Relaxed structures: CaC4O4

In CaC4O4, every Ca atom was replaced by Mg, Sr or Ba. Each began in the structure of CaC4O4, and the atoms and the lattice relaxed within its symmetry.

MgC4O4 (I41/amd), unstable to distortion according to a learned potential, relaxed in PBEsol (VASP):
{"group": "I4_1/amd", "origin": 2, "cell": {"a": 6.258, "c": 10.425}, "sites": [["C", "8e", 0, 0.25, 0.0709], ["C", "8e", 0, 0.25, 0.8166], ["Mg", "4b", 0, 0.25, 0.375], ["O", "16h", 0, 0.073, 0.6207]]}

MgC4O4 (I41/amd), unstable to distortion according to a learned potential, relaxed in r2SCAN (VASP):
{"group": "I4_1/amd", "origin": 2, "cell": {"a": 6.243, "c": 10.433}, "sites": [["C", "8e", 0, 0.25, 0.0704], ["C", "8e", 0, 0.25, 0.8171], ["Mg", "4b", 0, 0.25, 0.375], ["O", "16h", 0, 0.0729, 0.6217]]}

SrC4O4 (I41/amd), relaxed in PBEsol (VASP):
{"group": "I4_1/amd", "origin": 2, "cell": {"a": 7.243, "c": 10.323}, "sites": [["C", "8e", 0, 0.25, 0.0735], ["C", "8e", 0, 0.25, 0.816], ["O", "16h", 0, 0.096, 0.6181], ["Sr", "4b", 0, 0.25, 0.375]]}

SrC4O4 (I41/amd), relaxed in r2SCAN (VASP):
{"group": "I4_1/amd", "origin": 2, "cell": {"a": 7.255, "c": 10.339}, "sites": [["C", "8e", 0, 0.25, 0.0729], ["C", "8e", 0, 0.25, 0.8165], ["O", "16h", 0, 0.0967, 0.6191], ["Sr", "4b", 0, 0.25, 0.375]]}

BaC4O4 (I41/amd), relaxed in PBEsol (VASP):
{"group": "I4_1/amd", "origin": 2, "cell": {"a": 7.584, "c": 10.565}, "sites": [["Ba", "4a", 0, 0.25, 0.875], ["C", "8e", 0, 0.25, 0.1806], ["C", "8e", 0, 0.25, 0.3173], ["O", "16h", 0, 0.1023, 0.1241]]}

BaC4O4 (I41/amd), relaxed in r2SCAN (VASP):
{"group": "I4_1/amd", "origin": 2, "cell": {"a": 7.615, "c": 10.608}, "sites": [["Ba", "4a", 0, 0.25, 0.875], ["C", "8e", 0, 0.25, 0.1816], ["C", "8e", 0, 0.25, 0.3179], ["O", "16h", 0, 0.1033, 0.1258]]}

SrC4O4 (I41/amd), held on the lattice of CaC4O4, relaxed in HSE06 (VASP):
{"group": "I4_1/amd", "origin": 2, "cell": {"a": 6.936, "c": 10.245}, "sites": [["C", "8e", 0, 0.25, 0.0737], ["C", "8e", 0, 0.25, 0.8164], ["O", "16h", 0, 0.0921, 0.6183], ["Sr", "4b", 0, 0.25, 0.375]]}

SrC4O4 (I41/amd), held on the lattice of CaC4O4, relaxed in PBEsol (VASP):
{"group": "I4_1/amd", "origin": 2, "cell": {"a": 6.896, "c": 10.225}, "sites": [["C", "8e", 0, 0.25, 0.074], ["C", "8e", 0, 0.25, 0.8157], ["O", "16h", 0, 0.0904, 0.6167], ["Sr", "4b", 0, 0.25, 0.375]]}

SrC4O4 (I41/amd), held on the lattice of CaC4O4, relaxed in r2SCAN (VASP):
{"group": "I4_1/amd", "origin": 2, "cell": {"a": 6.915, "c": 10.22}, "sites": [["C", "8e", 0, 0.25, 0.0737], ["C", "8e", 0, 0.25, 0.816], ["O", "16h", 0, 0.0912, 0.6174], ["Sr", "4b", 0, 0.25, 0.375]]}
